Relaxed structures: GeS2

In GeS2, one Ge atom in 12 (site 1 of 2) was replaced by Li or Cd. All runs used one cell of 36 atoms, in which the atoms and the lattice relaxed.

Li substituting for Ge (site 1 of 2) in GeS2 (Fdd2), 1 in 12, relaxed in r2SCAN:
36
Lattice="0 0 -8.5974 10.4798 -0.3222 0 -4.9033 -11.5157 0" pbc="T T T"
Ge 6.584 -8.549 -8.513
Ge -1.007 -3.289 -8.513
S -1.797 -9.017 -8.442
S 7.373 -2.821 -8.442
S 4.916 -9.809 -7.698
S 6.205 -6.481 -7.727
S -0.628 -5.357 -7.727
S 0.66 -2.029 -7.698
S 1.106 -8.74 -6.514
Ge -2.452 -5.758 -6.519
S 4.47 -3.098 -6.514
Ge -1.099 -9.05 -6.334
Ge 6.676 -2.788 -6.334
S -1.516 -11.128 -5.598
S 7.092 -0.71 -5.598
S -2.114 -7.482 -5.1
S 7.69 -4.355 -5.1
S 3.838 -8.939 -4.36
Ge 1.643 -8.508 -4.365
Ge 3.934 -3.33 -4.365
S 1.738 -2.898 -4.36
Ge 5.24 -0.161 -4.443
S 1.023 -6.467 -3.736
S 4.554 -5.371 -3.736
S 0.671 -9.993 -3.02
S 4.905 -1.845 -3.02
Ge 2.788 -5.919 -2.496
Ge 4.252 -8.989 -2.18
Ge 1.325 -2.849 -2.18
S 6.437 -8.605 -2.138
S -0.86 -3.233 -2.138
S 3.166 -7.475 -0.996
S 2.41 -4.362 -0.996
S 3.7 -10.746 -0.943
S 1.876 -1.092 -0.943
Li 0 0 -0.155

Li substituting for Ge (site 1 of 2) in GeS2 (Fdd2), 1 in 12, relaxed in PBEsol (doubtful: this method may have relaxed the cell to another structure than the given one):
36
Lattice="0 0 -8.5323 10.5602 -0.3555 0 -4.8998 -11.3694 0" pbc="T T T"
Li 0 0 -8.451
Ge 6.586 -8.462 -8.433
Ge -0.926 -3.263 -8.433
S -1.906 -9.065 -8.329
S 7.566 -2.66 -8.329
S 4.629 -9.71 -7.765
S 1.031 -2.015 -7.765
S 6.26 -6.358 -7.619
S -0.599 -5.367 -7.619
S 1.076 -8.698 -6.506
S 4.585 -3.027 -6.506
Ge -2.45 -5.685 -6.431
Ge -1.13 -8.989 -6.253
Ge 6.791 -2.736 -6.253
S -1.511 -11.058 -5.462
S 7.171 -0.667 -5.462
S -2.122 -7.416 -4.997
S 7.782 -4.309 -4.997
S 3.857 -8.835 -4.421
Ge 1.649 -8.411 -4.374
Ge 4.012 -3.314 -4.374
S 1.803 -2.889 -4.421
Ge 5.28 -0.178 -4.347
S 1.038 -6.356 -3.779
S 4.623 -5.369 -3.779
S 0.724 -9.846 -2.94
S 4.936 -1.879 -2.94
Ge 2.83 -5.862 -2.551
Ge 4.318 -8.875 -2.249
S 6.507 -8.564 -2.151
S -0.847 -3.16 -2.151
Ge 1.343 -2.85 -2.249
S 3.225 -7.395 -1.013
S 2.435 -4.33 -1.013
S 3.803 -10.661 -0.916
S 1.857 -1.064 -0.916

Cd substituting for Ge (site 1 of 2) in GeS2 (Fdd2), 1 in 12, relaxed in r2SCAN:
36
Lattice="0 0 -9.0546 10.0654 0.3735 0 -5.4095 -11.5957 0" pbc="T T T"
Ge 6.091 -7.897 -8.969
Ge -1.435 -3.325 -8.969
S -1.841 -8.963 -8.828
S 6.497 -2.26 -8.828
S 5.623 -5.768 -8.432
S -0.967 -5.455 -8.432
Cd 0 0 -8.382
S 4.686 -8.945 -7.694
S -0.03 -2.277 -7.694
Ge -2.705 -5.798 -7.093
Ge -1.444 -8.953 -6.652
Ge 6.1 -2.269 -6.652
S 0.753 -8.581 -6.637
S 3.903 -2.641 -6.637
S -2.153 -10.832 -5.691
S 6.809 -0.39 -5.691
S -2.528 -7.392 -5.55
S 7.184 -3.83 -5.55
S 3.436 -8.47 -4.582
S 1.22 -2.753 -4.582
Ge 1.206 -8.268 -4.484
Ge 3.45 -2.955 -4.484
Ge 5.033 0.187 -4.491
S 0.554 -6.22 -3.858
S 4.102 -5.003 -3.858
S 0.24 -9.759 -3.108
S 4.416 -1.463 -3.108
Ge 2.328 -5.611 -2.636
Ge 3.941 -8.661 -2.435
Ge 0.715 -2.562 -2.435
S 6.056 -8.129 -2.17
S -1.4 -3.093 -2.17
S 3.638 -10.905 -1.921
S 1.018 -0.317 -1.921
S 2.696 -7.301 -1.179
S 1.96 -3.922 -1.179

Cd substituting for Ge (site 1 of 2) in GeS2 (Fdd2), 1 in 12, relaxed in PBEsol:
36
Lattice="0 0 -8.9287 10.042 0.3631 0 -5.3876 -11.5232 0" pbc="T T T"
Ge 6.069 -7.851 -8.848
Ge -1.414 -3.31 -8.848
S -1.83 -8.88 -8.727
S 6.485 -2.28 -8.727
Cd 0 0 -8.35
S 5.592 -5.72 -8.321
S -0.938 -5.44 -8.321
S 4.663 -8.916 -7.577
S -0.009 -2.244 -7.577
Ge -2.694 -5.762 -6.994
S 0.759 -8.565 -6.56
S 3.896 -2.595 -6.56
Ge -1.443 -8.903 -6.547
Ge 6.098 -2.257 -6.547
S -2.159 -10.779 -5.583
S 6.813 -0.381 -5.583
S -2.514 -7.34 -5.427
S 7.169 -3.82 -5.427
S 3.438 -8.365 -4.557
S 1.217 -2.795 -4.557
Ge 1.205 -8.213 -4.411
Ge 3.449 -2.947 -4.411
Ge 5.021 0.182 -4.397
S 0.533 -6.165 -3.806
S 4.121 -4.995 -3.806
S 0.29 -9.71 -2.999
S 4.364 -1.45 -2.999
Ge 2.327 -5.58 -2.596
Ge 3.932 -8.617 -2.411
Ge 0.723 -2.543 -2.411
S 6.063 -8.121 -2.171
S -1.408 -3.039 -2.171
S 3.623 -10.876 -1.954
S 1.031 -0.284 -1.954
S 2.715 -7.259 -1.121
S 1.939 -3.901 -1.121

Cd substituting for Ge (site 1 of 2) in GeS2 (Fdd2), 1 in 12, relaxed in r2SCAN+rVV10:
36
Lattice="0 0 -8.9773 9.8527 0.3551 0 -5.2782 -11.4815 0" pbc="T T T"
Ge 5.922 -7.804 -8.902
Ge -1.347 -3.323 -8.902
S -1.835 -8.935 -8.753
S 6.41 -2.191 -8.753
S 5.471 -5.672 -8.356
S -0.897 -5.455 -8.356
Cd 0 0 -8.291
S 4.485 -8.841 -7.653
S 0.089 -2.286 -7.653
Ge -2.639 -5.741 -7.007
Ge -1.461 -8.907 -6.58
S 0.721 -8.503 -6.602
S 3.853 -2.624 -6.602
Ge 6.035 -2.22 -6.58
S -2.151 -10.78 -5.602
S 6.726 -0.346 -5.602
S -2.543 -7.349 -5.474
S 7.117 -3.778 -5.474
S 3.379 -8.397 -4.572
S 1.196 -2.729 -4.572
Ge 1.161 -8.168 -4.456
Ge 3.414 -2.959 -4.456
Ge 4.926 0.178 -4.407
S 0.504 -6.119 -3.855
S 4.071 -5.008 -3.855
S 0.212 -9.632 -3.038
S 4.362 -1.494 -3.038
Ge 2.287 -5.563 -2.622
Ge 3.842 -8.598 -2.425
Ge 0.732 -2.528 -2.425
S 5.94 -8.019 -2.176
S -1.366 -3.108 -2.176
S 3.549 -10.834 -1.921
S 1.026 -0.292 -1.921
S 2.587 -7.257 -1.165
S 1.988 -3.869 -1.165

Cd substituting for Ge (site 1 of 2) in GeS2 (Fdd2), 1 in 12, relaxed in HSE06:
36
Lattice="0 0 -9.0864 10.1771 0.3788 0 -5.4748 -11.6156 0" pbc="T T T"
Ge 6.172 -7.918 -8.993
Ge -1.47 -3.319 -8.993
S -1.858 -8.951 -8.854
S 6.56 -2.286 -8.854
S 5.707 -5.792 -8.466
S -1.005 -5.445 -8.466
Cd 0 0 -8.419
S 4.773 -8.967 -7.717
S -0.071 -2.27 -7.717
Ge -2.737 -5.808 -7.134
Ge -1.44 -8.95 -6.681
Ge 6.142 -2.287 -6.681
S 0.761 -8.596 -6.644
S 3.941 -2.641 -6.644
S -2.15 -10.831 -5.733
S 6.852 -0.406 -5.733
S -2.524 -7.388 -5.586
S 7.227 -3.849 -5.586
S 3.458 -8.485 -4.578
S 1.245 -2.752 -4.578
Ge 1.226 -8.292 -4.49
Ge 3.476 -2.945 -4.49
Ge 5.089 0.189 -4.534
S 0.583 -6.247 -3.857
S 4.119 -4.99 -3.857
S 0.249 -9.792 -3.141
S 4.453 -1.445 -3.141
Ge 2.351 -5.618 -2.647
Ge 3.989 -8.672 -2.435
Ge 0.713 -2.565 -2.435
S 6.109 -8.159 -2.159
S -1.407 -3.077 -2.159
S 3.693 -10.914 -1.926
S 1.009 -0.323 -1.926
S 2.745 -7.304 -1.193
S 1.957 -3.933 -1.193
